Relaxed structures: CaCu4P2

In CaCu4P2, every P atom was replaced by As or Sb. Each began in the structure of CaCu4P2, and the atoms and the lattice relaxed within its symmetry.

CaCu4P2 (P42/mnm), relaxed in r2SCAN (VASP):
{"group": "P4_2/mnm", "cell": {"a": 7.256, "c": 3.777}, "sites": [["Ca", "2a", 0, 0, 0], ["Cu", "8i", 0.0835, 0.3359, 0.5], ["P", "4f", 0.2197, 0.7803, 0.5]]}

CaCu4P2 (P42/mnm), relaxed in PBEsol (Quantum ESPRESSO):
{"group": "P4_2/mnm", "cell": {"a": 7.185, "c": 3.739}, "sites": [["Ca", "2a", 0, 0, 0], ["Cu", "8i", 0.084, 0.3366, 0.5], ["P", "4f", 0.2197, 0.7803, 0.5]]}

CaCu4As2 (P42/mnm), relaxed in r2SCAN (VASP):
{"group": "P4_2/mnm", "cell": {"a": 7.457, "c": 3.907}, "sites": [["As", "4f", 0.219, 0.781, 0.5], ["Ca", "2a", 0, 0, 0], ["Cu", "8i", 0.0846, 0.3452, 0.5]]}

CaCu4As2 (P42/mnm), relaxed in PBEsol (Quantum ESPRESSO):
{"group": "P4_2/mnm", "cell": {"a": 7.376, "c": 3.885}, "sites": [["As", "4f", 0.2182, 0.7818, 0.5], ["Ca", "2a", 0, 0, 0], ["Cu", "8i", 0.0865, 0.3465, 0.5]]}

CaCu4Sb2 (P42/mnm), relaxed in PBEsol (Quantum ESPRESSO):
{"group": "P4_2/mnm", "cell": {"a": 7.721, "c": 4.109}, "sites": [["Ca", "2a", 0, 0, 0], ["Cu", "8i", 0.0886, 0.3626, 0.5], ["Sb", "4f", 0.2177, 0.7823, 0.5]]}

CaCu4As2 (P42/mnm), held on the lattice of CaCu4P2, relaxed in r2SCAN (VASP):
{"group": "P4_2/mnm", "cell": {"a": 7.256, "c": 3.777}, "sites": [["As", "4f", 0.2171, 0.7829, 0.5], ["Ca", "2a", 0, 0, 0], ["Cu", "8i", 0.0864, 0.3457, 0.5]]}

CaCu4As2 (P42/mnm), held on the lattice of CaCu4P2, relaxed in PBEsol (Quantum ESPRESSO):
{"group": "P4_2/mnm", "cell": {"a": 7.185, "c": 3.739}, "sites": [["As", "4f", 0.216, 0.784, 0.5], ["Ca", "2a", 0, 0, 0], ["Cu", "8i", 0.0875, 0.3466, 0.5]]}
